Relaxed structures: InGaAlN3

Biaxial strain was applied to InGaAlN3 in the (0001) plane. Positive strain is tensile. Indices refer to the conventional cell of the ordered crystal (P3m1). The atoms and the rest of the lattice relaxed, so that the only stress is the imposed one.

InGaAlN3 (P3m1), -0.75% biaxial strain in the (0001) plane, relaxed in PBE (VASP):
{"group": "P3m1", "cell": {"a": 3.267, "c": 8.188}, "sites": [["Al", "1a", 0, 0, 0.9927], ["Ga", "1c", "2/3", "1/3", 0.6804], ["In", "1b", "1/3", "2/3", 0.3339], ["N", "1a", 0, 0, 0.2209], ["N", "1b", "1/3", "2/3", 0.6005], ["N", "1c", "2/3", "1/3", 0.9215]]}

InGaAlN3 (P3m1), -1.5% biaxial strain in the (0001) plane, relaxed in PBE (VASP):
{"group": "P3m1", "cell": {"a": 3.242, "c": 8.216}, "sites": [["Al", "1a", 0, 0, 0.9929], ["Ga", "1c", "2/3", "1/3", 0.681], ["In", "1b", "1/3", "2/3", 0.3349], ["N", "1a", 0, 0, 0.2201], ["N", "1b", "1/3", "2/3", 0.6002], ["N", "1c", "2/3", "1/3", 0.921]]}

InGaAlN3 (P3m1), -2.25% biaxial strain in the (0001) plane, relaxed in PBE (VASP):
{"group": "P3m1", "cell": {"a": 3.218, "c": 8.245}, "sites": [["Al", "1a", 0, 0, 0.9932], ["Ga", "1c", "2/3", "1/3", 0.6815], ["In", "1b", "1/3", "2/3", 0.3358], ["N", "1a", 0, 0, 0.2193], ["N", "1b", "1/3", "2/3", 0.5998], ["N", "1c", "2/3", "1/3", 0.9204]]}

InGaAlN3 (P3m1), -2.25% biaxial strain in the (0001) plane, other dimensions held, relaxed in PBE (VASP):
{"group": "P3m1", "cell": {"a": 3.218, "c": 8.16}, "sites": [["Al", "1a", 0, 0, 0.9927], ["Ga", "1c", "2/3", "1/3", 0.681], ["In", "1b", "1/3", "2/3", 0.3355], ["N", "1a", 0, 0, 0.2198], ["N", "1b", "1/3", "2/3", 0.6002], ["N", "1c", "2/3", "1/3", 0.9209]]}
